Relaxed structures: NiSe2V2O10

One point defect at a time was put into NiSe2V2O10: O vacancy (site 5 of 5); V vacancy; Ni interstitial. The perfect cell has 30 atoms. Its lattice was held, and the atoms relaxed.

NiSe2V2O10 (P-1), spin-polarized, relaxed in r2SCAN:
{"group": "P-1", "cell": {"a": 4.856, "b": 6.299, "c": 6.534, "alpha": 80.44, "beta": 68.77, "gamma": 73.37}, "sites": [["Ni", "1a", 0, 0, 0], ["O", "2i", 0.1701, 0.8184, 0.4414], ["O", "2i", 0.2184, 0.1399, 0.1335], ["O", "2i", 0.2185, 0.6789, 0.0679], ["O", "2i", 0.2934, 0.3931, 0.4069], ["O", "2i", 0.3343, 0.0161, 0.7038], ["Se", "2i", 0.4071, 0.6203, 0.2465], ["V", "2i", 0.2874, 0.1124, 0.3642]]}

NiSe2V2O10 (P-1), spin-polarized, relaxed in r2SCAN+rVV10:
{"group": "P-1", "cell": {"a": 4.819, "b": 6.277, "c": 6.472, "alpha": 80.52, "beta": 68.68, "gamma": 73.29}, "sites": [["Ni", "1a", 0, 0, 0], ["O", "2i", 0.172, 0.8181, 0.4409], ["O", "2i", 0.219, 0.1418, 0.1322], ["O", "2i", 0.2213, 0.6767, 0.0653], ["O", "2i", 0.2963, 0.3936, 0.4094], ["O", "2i", 0.3308, 0.0182, 0.703], ["Se", "2i", 0.4139, 0.6194, 0.2443], ["V", "2i", 0.2871, 0.1138, 0.366]]}

NiSe2V2O10 (P-1), spin-polarized, relaxed in HSE06:
{"group": "P-1", "cell": {"a": 4.894, "b": 6.276, "c": 6.664, "alpha": 80.33, "beta": 68.7, "gamma": 73.33}, "sites": [["Ni", "1a", 0, 0, 0], ["O", "2i", 0.1664, 0.8208, 0.4384], ["O", "2i", 0.2145, 0.6802, 0.0747], ["O", "2i", 0.2177, 0.1446, 0.1379], ["O", "2i", 0.2903, 0.3938, 0.4045], ["O", "2i", 0.3446, 0.0121, 0.7059], ["Se", "2i", 0.3987, 0.6215, 0.2494], ["V", "2i", 0.2864, 0.1125, 0.3602]]}

A neutral O vacancy (site 5 of 5) in NiSe2V2O10 (P-1), 30-atom cell, spin-polarized, relaxed in r2SCAN:
29
Lattice="2.4828 -0.3598 -6.0828 3.0191 -6.0524 -0.0827 -6.6933 -5.9967 -0.0738" pbc="T T T"
O 1.285 -8.233 -5.753
Ni 0.505 -6.37 -5.828
O 3.077 -2.29 -5.707
O -2.653 -5.445 -5.474
O 2.251 -5.512 -5.331
Se -2.356 -8.534 -4.721
Se -0.435 -2.612 -4.693
O 4.59 -6.382 -4.426
O -0.323 -6.389 -4.01
V 3.184 -5.568 -3.976
V -1.965 -5.512 -4.008
O -2.863 -9.869 -3.758
O -1.089 -3.814 -3.706
O 2.353 -7.363 -3.517
O -2.717 -7.291 -3.496
O 1.574 -5.066 -2.801
O -3.321 -5.12 -2.677
V 0.8 -6.957 -2.558
O -0.217 -8.585 -2.519
O 1.77 -2.524 -2.499
V -4.266 -6.848 -2.253
O -5.714 -6.009 -1.92
Se -0.725 -9.872 -1.579
Se 1.177 -3.877 -1.594
O 1.276 -6.859 -0.97
O -3.468 -6.911 -0.82
O -4.316 -10.128 -0.547
O -2.482 -4.145 -0.414
Ni 2.962 -6.068 -0.162

A neutral O vacancy (site 5 of 5) in NiSe2V2O10 (P-1), 30-atom cell, spin-polarized, relaxed in PBEsol (doubtful):
29
Lattice="2.4818 -0.3289 -5.9724 3.0059 -6.0365 -0.0563 -6.6496 -5.9741 -0.0267" pbc="T T T"
Ni 0.6 -6.314 -5.865
O 1.296 -8.232 -5.68
O 3.104 -2.265 -5.663
O -2.54 -5.463 -5.336
O 2.22 -5.534 -5.238
Se -2.287 -8.51 -4.6
Se -0.427 -2.604 -4.615
O 4.588 -6.378 -4.3
O -0.376 -6.341 -3.908
V 3.15 -5.558 -3.858
V -1.877 -5.476 -3.847
O -2.851 -9.821 -3.623
O -1.127 -3.816 -3.576
O 2.296 -7.335 -3.409
O -2.68 -7.24 -3.384
O 1.504 -5.049 -2.709
O -3.305 -5.052 -2.642
O -0.224 -8.497 -2.46
V 0.792 -6.908 -2.399
O 1.74 -2.507 -2.435
V -4.251 -6.794 -2.204
O -5.708 -5.941 -1.829
Se -0.736 -9.792 -1.484
Se 1.142 -3.833 -1.476
O 1.354 -6.876 -0.846
O -3.376 -6.805 -0.796
O -4.259 -10.09 -0.408
O -2.46 -4.06 -0.347
Ni 2.991 -6.051 -0.099

A neutral O vacancy (site 5 of 5) in NiSe2V2O10 (P-1), 30-atom cell, spin-polarized, relaxed in r2SCAN+rVV10:
29
Lattice="2.4611 -0.3466 -6.0215 2.9875 -6.0243 -0.0726 -6.6502 -5.9823 -0.0672" pbc="T T T"
Ni 0.504 -6.343 -5.788
O 1.273 -8.214 -5.702
O 3.056 -2.278 -5.66
O -2.643 -5.398 -5.426
O 2.229 -5.472 -5.281
Se -2.324 -8.508 -4.673
Se -0.406 -2.61 -4.652
O 4.561 -6.354 -4.353
O -0.323 -6.367 -3.982
V -1.953 -5.479 -3.961
V 3.15 -5.529 -3.915
O -2.845 -9.823 -3.687
O -1.067 -3.795 -3.644
O -2.694 -7.258 -3.456
O 2.328 -7.325 -3.477
O 1.537 -5.042 -2.757
O -3.311 -5.095 -2.639
O -0.25 -8.548 -2.502
V 0.776 -6.936 -2.521
O 1.731 -2.512 -2.487
V -4.252 -6.828 -2.237
O -5.698 -5.978 -1.894
Se 1.132 -3.847 -1.557
Se -0.762 -9.82 -1.54
O 1.252 -6.845 -0.93
O -3.449 -6.897 -0.804
O -4.306 -10.079 -0.51
O -2.473 -4.117 -0.394
Ni 2.928 -6.038 -0.145

A neutral O vacancy (site 5 of 5) in NiSe2V2O10 (P-1), 30-atom cell, spin-polarized, relaxed in HSE06:
29
Lattice="2.4838 -0.3695 -6.1936 3.0513 -6.0331 -0.0824 -6.7373 -5.9635 -0.1035" pbc="T T T"
Ni 0.472 -6.343 -5.895
O 1.278 -8.187 -5.826
O 3.071 -2.293 -5.777
O -2.66 -5.434 -5.548
O 2.276 -5.467 -5.423
Se -2.419 -8.486 -4.82
Se -0.486 -2.586 -4.778
O 4.57 -6.341 -4.547
V 3.191 -5.552 -4.095
V -2.002 -5.495 -4.086
O -0.343 -6.353 -4.044
O -2.891 -9.833 -3.885
O -1.107 -3.797 -3.807
O -2.78 -7.268 -3.593
O 2.362 -7.334 -3.608
O 1.63 -5.058 -2.866
O -3.337 -5.108 -2.721
O -0.182 -8.567 -2.555
V 0.815 -6.919 -2.627
O 1.798 -2.526 -2.527
V -4.274 -6.828 -2.282
O -5.697 -6.015 -1.969
Se 1.235 -3.887 -1.651
Se -0.686 -9.851 -1.629
O 1.251 -6.813 -1.054
O -3.499 -6.911 -0.87
O -4.311 -10.093 -0.641
O -2.5 -4.141 -0.459
Ni 3 -6.053 -0.172

A neutral V vacancy in NiSe2V2O10 (P-1), 30-atom cell, spin-polarized, relaxed in r2SCAN:
29
Lattice="2.4828 -0.3598 -6.0828 3.0191 -6.0524 -0.0827 -6.6933 -5.9967 -0.0738" pbc="T T T"
Ni 0.721 -6.431 -6.027
O 3.055 -2.213 -5.76
O 1.261 -8.167 -5.732
O -2.94 -5.652 -5.613
O 2.211 -5.67 -5.33
Se -2.425 -8.468 -4.667
Se -0.45 -2.565 -4.53
O 4.545 -6.402 -4.421
O -0.068 -6.535 -4.288
O -3.039 -9.883 -3.868
V 3.155 -5.645 -3.894
O -1.072 -3.861 -3.815
O -2.776 -7.304 -3.477
O 2.261 -7.314 -3.385
O 1.414 -5.017 -2.8
O -3.441 -5.012 -2.671
V 0.388 -6.737 -2.601
O 0.025 -8.564 -2.432
O 1.833 -2.468 -2.358
V -4.129 -6.723 -2.278
O -5.74 -5.975 -1.987
O -0.884 -6.12 -1.678
Se 1.096 -3.802 -1.589
Se -0.604 -9.875 -1.525
O 1.509 -6.853 -0.98
O -3.37 -6.779 -0.795
O -4.397 -10.227 -0.541
O -2.356 -4.249 -0.375
Ni 2.938 -6.079 -0.259

A neutral V vacancy in NiSe2V2O10 (P-1), 30-atom cell, spin-polarized, relaxed in PBEsol:
29
Lattice="2.4818 -0.3289 -5.9724 3.0059 -6.0365 -0.0563 -6.6496 -5.9741 -0.0267" pbc="T T T"
Ni 0.721 -6.395 -5.9
O 3.051 -2.215 -5.7
O 1.259 -8.154 -5.621
O -2.868 -5.629 -5.481
O 2.224 -5.647 -5.216
Se -2.352 -8.439 -4.567
Se -0.409 -2.537 -4.444
O 4.564 -6.384 -4.291
O -0.053 -6.52 -4.178
V 3.146 -5.598 -3.778
O -2.973 -9.828 -3.707
O -1.017 -3.829 -3.678
O -2.719 -7.258 -3.381
O 2.271 -7.276 -3.276
O 1.421 -4.989 -2.734
O -3.421 -4.983 -2.613
V 0.4 -6.715 -2.487
O 0.013 -8.53 -2.344
O 1.802 -2.436 -2.347
V -4.107 -6.698 -2.241
O -2.716 -11.95 -1.956
O -0.922 -6.084 -1.631
Se 1.067 -3.767 -1.526
Se -0.624 -9.841 -1.421
O 1.478 -6.761 -0.91
O -3.356 -6.753 -0.741
O -4.36 -10.136 -0.419
O -2.343 -4.228 -0.297
Ni 2.94 -6.051 -0.206

A neutral V vacancy in NiSe2V2O10 (P-1), 30-atom cell, spin-polarized, relaxed in r2SCAN+rVV10:
29
Lattice="2.4611 -0.3466 -6.0215 2.9875 -6.0243 -0.0726 -6.6502 -5.9823 -0.0672" pbc="T T T"
Ni 0.697 -6.393 -5.968
O 1.24 -8.135 -5.68
O 3.049 -2.21 -5.713
O -2.912 -5.621 -5.536
O 2.188 -5.633 -5.271
Se -2.376 -8.449 -4.624
Se -0.438 -2.563 -4.484
O 4.519 -6.385 -4.355
O -0.091 -6.499 -4.249
O -3 -9.845 -3.794
V 3.125 -5.606 -3.833
O -1.071 -3.85 -3.757
O -2.732 -7.278 -3.442
O 2.231 -7.285 -3.335
O 1.394 -4.989 -2.763
O -3.423 -4.993 -2.657
V 0.368 -6.706 -2.568
O -0.018 -8.524 -2.411
O 1.804 -2.452 -2.353
V -4.108 -6.706 -2.272
O -5.717 -5.946 -1.954
O -0.906 -6.075 -1.655
Se 1.06 -3.77 -1.557
Se -0.644 -9.833 -1.499
O 1.476 -6.824 -0.945
O -3.354 -6.762 -0.782
O -4.386 -10.172 -0.502
O -2.356 -4.222 -0.36
Ni 2.908 -6.051 -0.228

A neutral Ni interstitial in NiSe2V2O10 (P-1), 30-atom cell, spin-polarized, relaxed in r2SCAN:
31
Lattice="2.4828 -0.3598 -6.0828 3.0191 -6.0524 -0.0827 -6.6933 -5.9967 -0.0738" pbc="T T T"
O 1.275 -8.322 -5.847
O 3.115 -2.279 -5.7
O -2.55 -5.439 -5.365
O 2.139 -5.096 -5.376
Se -2.267 -8.549 -4.69
Se -0.542 -2.526 -4.635
O -0.288 -6.351 -4.374
O 4.535 -6.383 -4.443
V -1.728 -5.545 -3.958
V 3.128 -5.536 -3.967
O -2.8 -9.821 -3.721
O 2.128 -7.28 -3.63
O -1.096 -3.833 -3.646
O -2.654 -7.273 -3.539
O -3.367 -5.076 -2.767
O -0.202 -8.58 -2.668
O 1.563 -5.124 -2.685
O 1.768 -2.519 -2.585
V 0.564 -6.869 -2.347
V -4.293 -6.804 -2.348
O -5.733 -5.998 -1.932
O -0.844 -6.022 -1.872
Se -0.735 -9.853 -1.698
Se 1.213 -3.826 -1.597
O 1.552 -7.309 -0.938
O -3.472 -6.909 -0.94
O -4.278 -10.08 -0.54
O -2.443 -4.073 -0.532
Ni -1.812 -6.017 -0.093
Ni 3.021 -6.028 -0.138
Ni -0.906 -2.996 -0.072

A neutral Ni interstitial in NiSe2V2O10 (P-1), 30-atom cell, spin-polarized, relaxed in PBEsol (doubtful):
31
Lattice="2.4818 -0.3289 -5.9724 3.0059 -6.0365 -0.0563 -6.6496 -5.9741 -0.0267" pbc="T T T"
O 1.333 -8.3 -5.734
O 3.113 -2.225 -5.618
O -2.508 -5.365 -5.269
O 2.194 -5.092 -5.241
Se -2.216 -8.514 -4.571
Se -0.445 -2.518 -4.545
O 4.504 -6.348 -4.383
O -0.255 -6.348 -4.276
V 3.114 -5.496 -3.86
V -1.699 -5.512 -3.849
O -2.782 -9.788 -3.554
O 2.171 -7.217 -3.507
O -1.021 -3.812 -3.528
O -2.618 -7.226 -3.418
O -3.346 -5.05 -2.692
O -0.175 -8.524 -2.612
O 1.521 -5.121 -2.633
O 1.708 -2.49 -2.556
V -4.264 -6.764 -2.261
V 0.578 -6.843 -2.279
O -0.812 -5.991 -1.757
O -5.708 -5.928 -1.834
Se -0.742 -9.799 -1.596
Se 1.133 -3.784 -1.538
O 1.498 -7.246 -0.898
O -3.455 -6.911 -0.841
O -2.428 -4.078 -0.465
O -4.289 -10.012 -0.433
Ni -3.632 -11.95 -0.133
Ni -1.808 -6.035 -0.061
Ni -0.9 -2.986 -0.053

A neutral Ni interstitial in NiSe2V2O10 (P-1), 30-atom cell, spin-polarized, relaxed in r2SCAN+rVV10:
31
Lattice="2.4611 -0.3466 -6.0215 2.9875 -6.0243 -0.0726 -6.6502 -5.9823 -0.0672" pbc="T T T"
O 1.25 -8.297 -5.786
O 3.104 -2.26 -5.658
O -2.535 -5.401 -5.309
O 2.12 -5.071 -5.322
Se -2.231 -8.52 -4.646
Se -0.522 -2.519 -4.59
O 4.51 -6.36 -4.379
O -0.281 -6.334 -4.316
V -1.719 -5.515 -3.896
V 3.101 -5.502 -3.91
O -2.781 -9.78 -3.665
O 2.112 -7.245 -3.581
O -1.074 -3.811 -3.581
O -2.634 -7.247 -3.497
O -3.36 -5.053 -2.731
O 1.532 -5.097 -2.653
O -0.227 -8.545 -2.636
O 1.73 -2.507 -2.58
V -4.275 -6.786 -2.331
V 0.542 -6.841 -2.325
O -5.713 -5.966 -1.912
O -0.868 -5.982 -1.855
Se -0.776 -9.806 -1.655
Se 1.179 -3.799 -1.571
O 1.523 -7.271 -0.912
O -3.458 -6.898 -0.919
O -4.256 -10.028 -0.515
O -2.448 -4.058 -0.503
Ni -3.654 -11.977 -0.194
Ni -1.813 -6.001 -0.086
Ni -0.903 -2.985 -0.071

A neutral Ni interstitial in NiSe2V2O10 (P-1), 30-atom cell, spin-polarized, relaxed in HSE06:
31
Lattice="2.4838 -0.3695 -6.1936 3.0513 -6.0331 -0.0824 -6.7373 -5.9635 -0.1035" pbc="T T T"
Ni 0.698 -6.34 -6.281
O 1.246 -8.297 -5.932
O 3.118 -2.289 -5.769
O -2.557 -5.398 -5.465
O 2.126 -5.063 -5.468
Se -2.32 -8.505 -4.792
Se -0.62 -2.517 -4.724
O 4.522 -6.351 -4.547
O -0.346 -6.299 -4.468
V -1.771 -5.522 -4.076
V 3.143 -5.534 -4.062
O -2.819 -9.775 -3.844
O 2.107 -7.264 -3.731
O -1.155 -3.814 -3.742
O -2.701 -7.229 -3.649
O -3.369 -5.07 -2.813
O -0.2 -8.557 -2.701
O 1.611 -5.106 -2.709
O 1.821 -2.522 -2.617
V -4.3 -6.778 -2.387
V 0.576 -6.836 -2.377
O -5.726 -6 -1.998
O -0.803 -6.018 -1.894
Se -0.698 -9.828 -1.753
Se 1.287 -3.819 -1.634
O 1.592 -7.308 -0.971
O -3.516 -6.9 -0.998
O -4.266 -10.035 -0.612
O -2.45 -4.047 -0.589
Ni 3.021 -6.029 -0.159
Ni -0.907 -2.984 -0.08
